Relaxed structures: GeSb4Te7

In GeSb4Te7, one Sb atom in 12 (site 1 of 2) was replaced by Y or Lu. All runs used one cell of 36 atoms, in which the atoms and the lattice relaxed.

Y substituting for Sb (site 1 of 2) in GeSb4Te7 (P-3m1), 1 in 12, relaxed in r2SCAN+rVV10:
{"group": "P31m", "cell": {"a": 7.413, "c": 24.103}, "sites": [["Ge", "3c", 0, 0.3249, 0.002], ["Sb", "1a", 0, 0, 0.5812], ["Sb", "2b", "1/3", "2/3", 0.5806], ["Sb", "2b", "1/3", "2/3", 0.8442], ["Sb", "3c", 0, 0.6623, 0.1545], ["Sb", "3c", 0, 0.6665, 0.4167], ["Te", "1a", 0, 0, 0.0705], ["Te", "1a", 0, 0, 0.3458], ["Te", "2b", "1/3", "2/3", 0.0711], ["Te", "2b", "1/3", "2/3", 0.3459], ["Te", "3c", 0, 0.3337, 0.2246], ["Te", "3c", 0, 0.335, 0.4982], ["Te", "3c", 0, 0.337, 0.7771], ["Te", "3c", 0, 0.6697, 0.6511], ["Te", "3c", 0, 0.6715, 0.9312], ["Y", "1a", 0, 0, 0.8531]]}

Y substituting for Sb (site 1 of 2) in GeSb4Te7 (P-3m1), 1 in 12, relaxed in rVV10:
{"group": "P31m", "cell": {"a": 7.588, "c": 24.002}, "sites": [["Ge", "3c", 0, 0.3245, 0.0015], ["Sb", "1a", 0, 0, 0.5839], ["Sb", "2b", "1/3", "2/3", 0.5828], ["Sb", "2b", "1/3", "2/3", 0.8395], ["Sb", "3c", 0, 0.6618, 0.1583], ["Sb", "3c", 0, 0.6665, 0.4152], ["Te", "1a", 0, 0, 0.0718], ["Te", "1a", 0, 0, 0.343], ["Te", "2b", "1/3", "2/3", 0.0725], ["Te", "2b", "1/3", "2/3", 0.3429], ["Te", "3c", 0, 0.3308, 0.7723], ["Te", "3c", 0, 0.3335, 0.2296], ["Te", "3c", 0, 0.3356, 0.4984], ["Te", "3c", 0, 0.67, 0.6546], ["Te", "3c", 0, 0.6716, 0.9284], ["Y", "1a", 0, 0, 0.8512]]}

Lu substituting for Sb (site 1 of 2) in GeSb4Te7 (P-3m1), 1 in 12, relaxed in r2SCAN+rVV10:
{"group": "P31m", "cell": {"a": 7.402, "c": 24.07}, "sites": [["Ge", "3c", 0, 0.3251, 0.0012], ["Lu", "1a", 0, 0, 0.8534], ["Sb", "1a", 0, 0, 0.5822], ["Sb", "2b", "1/3", "2/3", 0.5812], ["Sb", "2b", "1/3", "2/3", 0.8441], ["Sb", "3c", 0, 0.6624, 0.154], ["Sb", "3c", 0, 0.6665, 0.417], ["Te", "1a", 0, 0, 0.0698], ["Te", "1a", 0, 0, 0.3459], ["Te", "2b", "1/3", "2/3", 0.0702], ["Te", "2b", "1/3", "2/3", 0.3459], ["Te", "3c", 0, 0.3301, 0.7781], ["Te", "3c", 0, 0.3336, 0.2244], ["Te", "3c", 0, 0.3347, 0.4987], ["Te", "3c", 0, 0.6688, 0.652], ["Te", "3c", 0, 0.6744, 0.9298]]}

Lu substituting for Sb (site 1 of 2) in GeSb4Te7 (P-3m1), 1 in 12, relaxed in rVV10:
{"group": "P31m", "cell": {"a": 7.579, "c": 23.979}, "sites": [["Ge", "3c", 0, 0.6752, 0.9991], ["Lu", "1a", 0, 0, 0.1488], ["Sb", "1a", 0, 0, 0.4153], ["Sb", "2b", "1/3", "2/3", 0.1603], ["Sb", "2b", "1/3", "2/3", 0.4167], ["Sb", "3c", 0, 0.3335, 0.5846], ["Sb", "3c", 0, 0.3381, 0.8421], ["Te", "1a", 0, 0, 0.657], ["Te", "1a", 0, 0, 0.9288], ["Te", "2b", "1/3", "2/3", 0.6571], ["Te", "2b", "1/3", "2/3", 0.9282], ["Te", "3c", 0, 0.3254, 0.0728], ["Te", "3c", 0, 0.3309, 0.3447], ["Te", "3c", 0, 0.6647, 0.5013], ["Te", "3c", 0, 0.6666, 0.7706], ["Te", "3c", 0, 0.6742, 0.2267]]}
